Computed properties of Ta3Mo5 (P4/mmm)

Ta3Mo5 was modelled from Ta3Nb5 (P4/mmm) by replacing Nb by Mo.

We optimised the atoms and lattice with plane-wave r2SCAN in our DFT code, keeping the symmetry. For comparison we relaxed it with PBEsol (our DFT code).

Computing times, on virtual CPUs of a shared AMD EPYC server
Method | k-points | One run
r2SCAN (our DFT code) | 11×11×3 | 31 s on 1 CPU
PBEsol (our DFT code) | 11×11×3 | 25 s on 1 CPU
mBEEF (VASP) | 11×11×3 | not given
r2SCAN+D3(BJ)+SOC (our DFT code) | 11×11×3 | 39 s on 2 CPUs
HSE12s+SOC (our DFT code) | 9×9×3 | 1.8 min on 16 CPUs
HSE06 (our DFT code) | 9×9×3 | 33 s on 4 CPUs
One run is the wall time to compute the 8-atom cell from scratch, at fixed geometry with those k-points, plus any analysis of its bands, orbitals and charges, which differs between methods.

The resistivity is only the part that phonons cause in a perfect, ordered crystal, by the Boltzmann equation with harmonic phonons and no thermal expansion. In tests, half of 74 compounds measured 1.1 to 2 times r2SCAN's value, or 1.2 to 2.1 times PBEsol's, in part from their defects. A quarter measured more, carbides often several times as much, and a few about a third less than was computed. Spin-orbit coupling is left out, and can matter with Ta: in tests with Ta, W, Re, Ir and Pt, leaving it out put the resistivity 4 to 36% low. The mean over directions is the inverse of the mean conductivity, and is near a polycrystal's value.

The crystal is tetragonal (P4/mmm). Its primitive cell in JSON:
{"lattice_angstrom": [[3.1932, 0.0, 0.0], [0.0, 3.1932, 0.0], [0.0, 0.0, 12.854]], "species": ["Mo", "Mo", "Mo", "Mo", "Mo", "Ta", "Ta", "Ta"], "fractional": [[0.0, 0.0, 0.5], [0.0, 0.0, 0.2455], [0.0, 0.0, 0.7545], [0.5, 0.5, 0.1281], [0.5, 0.5, 0.8719], [0.0, 0.0, 0.0], [0.5, 0.5, 0.3758], [0.5, 0.5, 0.6242]]}

Property | r2SCAN | PBEsol
Formation energy (eV/atom) | −0.190 | −0.181
Volume per atom (Å³) | 16.38 | 16.07
Resistivity from phonons at 300 K (mean over directions), in μΩ cm | 5.3 | 4.7
Bulk modulus (GPa) | n/a | 256

It has no band gap in r2SCAN, and the states at the Fermi level are mainly Mo d and Ta d. It has none in HSE12s+SOC or HSE06 either. The machine-learned potential PET-MAD-S 1.6 disagrees on the bulk modulus, giving 186 GPa.

At 0 K, r2SCAN finds no imaginary vibration in a supercell of 256 atoms.